SbTaCl8 (Cmmm)

SbTaCl8 was derived from SbNbF8 (P-1; itself made from RuF4 by substitution) by replacing F by Cl, then replacing Nb by Ta.

Method
PBE+D3(BJ): plane-wave DFT (GPAW), gave the structure
HSE06@PBE: hybrid DFT (GPAW), at the PBE+D3(BJ) geometry
PET-OMat-S+D3(BJ): machine-learned potential, relaxed for itself

Computing times, on virtual CPUs of a shared server
Method | k-points | One run
PBE+D3(BJ) (GPAW) | 5×7×7 | 4.2 min on 4 CPUs
revTPSS (VASP) | 5×7×7 | not given
HSE06@PBE (GPAW) | 3×4×4 | 7.7 min on 4 CPUs
PET-OMat-S+D3(BJ) | n/a | under 1 s on 1 CPU
One run is the wall time to compute the 10-atom cell from scratch, at fixed geometry with those k-points, plus any analysis of its bands, orbitals and charges, which differs between methods.

A machine-learned potential finds that this structure, once disturbed, distorts and gains at least 150 meV per atom. The HSE06@PBE k-mesh misses a band edge, which was reached by a step of 0.10 eV along the PBE+D3(BJ) bands.

Structure
The crystal is orthorhombic (Cmmm). Its primitive cell in POSCAR format:
SbTaCl8
1.0
7.4754 0.0006 0.0005
-0.0004 6.1011 -0.7778
-0.0002 -3.5245 6.3625
Cl Ta Sb
8 1 1
Direct
0.2747 0.5 0.7337
0.5 0.0342 0.2671
0 0.9974 0.2487
0.7253 0.5 0.7337
0.2747 0.5 0.2663
0 0.0026 0.7513
0.5 0.9658 0.7329
0.7253 0.5 0.2663
0.5 0.5 0.5
0 0.5 0

Properties
Band gap (eV): PBE+D3(BJ) gives 1.09, HSE06@PBE gives 2.05
Formation energy (eV/atom): PBE+D3(BJ) gives −1.098, PET-OMat-S+D3(BJ) gives −1.263
Volume per atom (Å³): PBE+D3(BJ) gives 26.97, PET-OMat-S+D3(BJ) gives 27.26
Harmonic-mean electron mass (m_e): PBE+D3(BJ) gives 0.577

In PBE+D3(BJ) the gap is indirect; the valence edge is mainly Cl p; the conduction edge is mainly Ta d and Sb p.

Stability
At 0 K, PET-OMat-S+D3(BJ) finds it unstable, with imaginary vibration at the zone centre (down to 85i cm⁻¹).